Relaxed structures: CsCu3O2

The amount of Pt in CsCu3O2 was varied, by putting it in place of one Cu atom in cells of 36, 18 and 12 atoms. In each cell the atoms and the lattice relaxed.

CsCu3O2 (P-3m1), relaxed in r2SCAN (our DFT code):
{"group": "P-3m1", "cell": {"a": 5.105, "c": 5.591}, "sites": [["Cs", "1a", 0, 0, 0], ["Cu", "3f", 0, 0.5, 0.5], ["O", "2d", "1/3", "2/3", 0.3046]]}

CsCu3O2 (P-3m1), relaxed in LDA (GPAW):
{"group": "P-3m1", "cell": {"a": 4.982, "c": 5.288}, "sites": [["Cs", "1a", 0, 0, 0], ["Cu", "3f", 0, 0.5, 0.5], ["O", "2d", "1/3", "2/3", 0.2876]]}

CsCu3O2 (P-3m1), relaxed in r2SCAN+rVV10 (our DFT code):
{"group": "P-3m1", "cell": {"a": 5.063, "c": 5.446}, "sites": [["Cs", "1a", 0, 0, 0], ["Cu", "3f", 0, 0.5, 0.5], ["O", "2d", "1/3", "2/3", 0.2967]]}

Pt substituting for Cu in CsCu3O2 (P-3m1), 5.56% Pt, spin-polarized, relaxed in r2SCAN (our DFT code):
{"group": "C2/m", "cell": {"a": 8.839, "b": 15.336, "c": 11.222, "beta": 90.06}, "sites": [["Cs", "4i", 0.0024, 0.5, 0.7527], ["Cs", "8j", 0.0021, 0.1628, 0.2503], ["Cu", "2a", 0, 0, 0], ["Cu", "4e", 0.25, 0.25, 0], ["Cu", "4f", 0.25, 0.25, 0.5], ["Cu", "4g", 0, 0.3328, 0], ["Cu", "4h", 0, 0.333, 0.5], ["Cu", "8j", 0.2445, 0.4162, 0.4961], ["Cu", "8j", 0.2497, 0.4166, 0.0009], ["O", "4i", 0.1676, 0, 0.0964], ["O", "4i", 0.1855, 0, 0.6069], ["O", "8j", 0.1666, 0.333, 0.0976], ["O", "8j", 0.1667, 0.333, 0.5969], ["Pt", "2c", 0, 0, 0.5]]}

Pt substituting for Cu in CsCu3O2 (P-3m1), 5.56% Pt, spin-polarized, relaxed in PBEsol (our DFT code):
{"group": "C2/m", "cell": {"a": 8.782, "b": 15.208, "c": 11.084, "beta": 90.18}, "sites": [["Cs", "4i", 0.0004, 0.5, 0.2524], ["Cs", "8j", 0.002, 0.1621, 0.7512], ["Cu", "2c", 0, 0, 0.5], ["Cu", "4e", 0.25, 0.25, 0], ["Cu", "4f", 0.25, 0.25, 0.5], ["Cu", "4g", 0, 0.3326, 0], ["Cu", "4h", 0, 0.3329, 0.5], ["Cu", "8j", 0.244, 0.4162, 0.9975], ["Cu", "8j", 0.2498, 0.4166, 0.5004], ["O", "4i", 0.1673, 0, 0.5991], ["O", "4i", 0.1858, 0, 0.1079], ["O", "8j", 0.1664, 0.3325, 0.0998], ["O", "8j", 0.1669, 0.3332, 0.5996], ["Pt", "2a", 0, 0, 0]]}

Pt substituting for Cu in CsCu3O2 (P-3m1), 5.56% Pt, spin-polarized, relaxed in r2SCAN+rVV10 (our DFT code):
{"group": "C2/m", "cell": {"a": 8.773, "b": 15.202, "c": 10.917, "beta": 90.05}, "sites": [["Cs", "4i", 0.0044, 0, 0.7476], ["Cs", "8j", 0.0016, 0.3364, 0.2496], ["Cu", "2d", 0, 0.5, 0.5], ["Cu", "4e", 0.25, 0.25, 0], ["Cu", "4f", 0.25, 0.25, 0.5], ["Cu", "4g", 0, 0.1671, 0], ["Cu", "4h", 0, 0.1674, 0.5], ["Cu", "8j", 0.2441, 0.0837, 0.0039], ["Cu", "8j", 0.2494, 0.0835, 0.4983], ["O", "4i", 0.1678, 0.5, 0.4003], ["O", "4i", 0.1854, 0.5, 0.8889], ["O", "8j", 0.166, 0.1673, 0.398], ["O", "8j", 0.1663, 0.1671, 0.8989], ["Pt", "2b", 0, 0.5, 0]]}

Pt substituting for Cu in CsCu3O2 (P-3m1), 11.1% Pt, spin-polarized, relaxed in r2SCAN (our DFT code):
18
Lattice="5.1174 0.0303 5.6186 -2.5318 4.3903 5.6175 -2.6021 -4.4516 5.6347" pbc="T T T"
Cs 0 0 0
Cu -1.301 -2.226 2.817
Pt 2.559 0.015 2.809
Cu -1.266 2.195 2.809
Cs 0.085 -0.042 5.586
O 0.014 2.766 7.233
O -2.602 -1.537 7.336
O 2.531 -1.449 7.372
Cu -2.572 -0.054 8.41
Cu -1.275 2.111 8.366
Cu 1.294 2.177 8.41
Cu -1.311 -2.208 8.461
Cu 1.259 -2.142 8.505
Cu 2.555 0.023 8.461
O -2.548 1.418 9.499
O 2.585 1.506 9.535
O -0.031 -2.797 9.638
Cs -0.101 0.011 11.285

Pt substituting for Cu in CsCu3O2 (P-3m1), 11.1% Pt, spin-polarized, relaxed in PBEsol (our DFT code):
18
Lattice="5.0734 -0.0182 5.5524 -2.5386 4.3665 5.5395 -2.5476 -4.4186 5.5772" pbc="T T T"
Cs 0 0 0
Cu -1.274 -2.209 2.789
Pt 2.537 -0.009 2.776
Cu -1.269 2.183 2.77
Cs 0.09 -0.038 5.517
O 0.012 2.726 7.128
O -2.569 -1.514 7.222
O 2.533 -1.485 7.256
Cu -2.554 -0.044 8.309
Cu -1.274 2.102 8.279
Cu 1.278 2.119 8.313
Cu -1.29 -2.189 8.356
Cu 1.261 -2.173 8.39
Cu 2.541 -0.027 8.36
O -2.546 1.415 9.414
O 2.556 1.444 9.447
O -0.024 -2.796 9.541
Cs -0.103 -0.032 11.152

Pt substituting for Cu in CsCu3O2 (P-3m1), 11.1% Pt, spin-polarized, relaxed in r2SCAN+rVV10 (our DFT code):
18
Lattice="5.0747 0.036 5.4679 -2.5066 4.379 5.4676 -2.5646 -4.4079 5.4643" pbc="T T T"
Cs 0 0 0
Cu -1.282 -2.204 2.732
Pt 2.537 0.018 2.734
Cu -1.253 2.19 2.734
Cs 0.071 -0.043 5.434
O 0.023 2.772 6.988
O -2.56 -1.498 7.082
O 2.522 -1.422 7.121
Cu -1.257 2.12 8.132
Cu -1.286 -2.17 8.224
Cu -2.538 -0.029 8.173
Cu 2.542 0.036 8.226
Cu 1.29 2.177 8.176
Cu 1.26 -2.113 8.267
O -2.519 1.429 9.279
O 2.564 1.505 9.318
O -0.02 -2.765 9.412
Cs -0.068 0.05 10.966

Pt substituting for Cu in CsCu3O2 (P-3m1), 11.1% Pt, spin-polarized, relaxed in HSE06 (our DFT code):
18
Lattice="5.2619 0.0184 5.539 -2.6708 4.3692 5.5903 -2.9169 -4.7576 5.7857" pbc="T T T"
Cs 0 0 0
Pt 2.631 0.009 2.77
Cu -1.335 2.185 2.795
Cu -1.458 -2.379 2.893
Cs 0.072 -0.158 5.573
O -0.126 2.697 7.29
O -2.946 -1.873 7.516
O 2.416 -1.619 7.501
Cu -1.445 1.972 8.344
Cu -2.846 -0.301 8.448
Cu 1.237 2.148 8.383
Cu -1.563 -2.518 8.532
Cu 2.52 -0.069 8.467
Cu 1.119 -2.341 8.571
O -2.741 1.249 9.414
O 2.62 1.503 9.399
O -0.2 -3.067 9.625
Cs -0.398 -0.212 11.342

Pt substituting for Cu in CsCu3O2 (P-3m1), 16.7% Pt, relaxed in r2SCAN (our DFT code):
12
Lattice="5.1445 0 0 -2.5723 4.4053 0.0001 0 0.0005 11.2721" pbc="T T T"
Cs 2.572 4.403 0.007
O 0 2.769 1.635
Pt 2.572 0 2.818
Cu -1.286 2.203 2.818
Cu 1.286 2.203 2.818
O 2.572 1.637 4.001
Cs 0 0.002 5.629
O 0 2.928 7.371
Cu 2.572 0 8.454
Cu -1.286 2.203 8.454
Cu 1.286 2.203 8.454
O 2.572 1.478 9.538

Pt substituting for Cu in CsCu3O2 (P-3m1), 16.7% Pt, relaxed in PBEsol (our DFT code):
12
Lattice="5.098 0 0 -2.549 4.3951 -0.0122 0 -0.031 11.1182" pbc="T T T"
Cs 0 0.011 0.018
O 0 2.767 1.582
Pt 2.549 -0.008 2.78
Cu -1.274 2.19 2.773
Cu 1.274 2.19 2.773
O 2.549 1.613 3.965
Cs 2.549 4.369 5.529
O 0 2.9 7.239
Cu 2.549 -0.023 8.339
Cu -1.274 2.174 8.333
Cu 1.274 2.174 8.333
O 2.549 1.448 9.426

Pt substituting for Cu in CsCu3O2 (P-3m1), 16.7% Pt, relaxed in LDA (GPAW):
12
Lattice="5.009 0 0 -2.5045 4.343 -0.0051 0 -0.0128 10.6346" pbc="T T T"
Cs 0 0.004 -0.001
O 0 2.763 1.459
Pt 2.504 -0.003 2.659
Cu -1.252 2.168 2.656
Cu 1.252 2.168 2.656
O 2.504 1.574 3.853
Cs 2.504 4.333 5.313
O 0 2.885 6.865
Cu 2.504 -0.01 7.976
Cu -1.252 2.162 7.973
Cu 1.252 2.162 7.973
O 2.504 1.439 9.082

Pt substituting for Cu in CsCu3O2 (P-3m1), 16.7% Pt, relaxed in r2SCAN+rVV10 (our DFT code):
12
Lattice="5.0876 0 0 -2.5438 4.3898 0.0123 0 0.0318 10.9497" pbc="T T T"
Cs 2.544 4.377 0.015
O 0 2.776 1.548
Pt 2.544 0.008 2.737
Cu -1.272 2.203 2.744
Cu 1.272 2.203 2.744
O 2.544 1.63 3.939
Cs 0 0.029 5.472
O 0 2.951 7.124
Cu 2.544 0.024 8.212
Cu -1.272 2.219 8.218
Cu 1.272 2.219 8.218
O 2.544 1.487 9.313
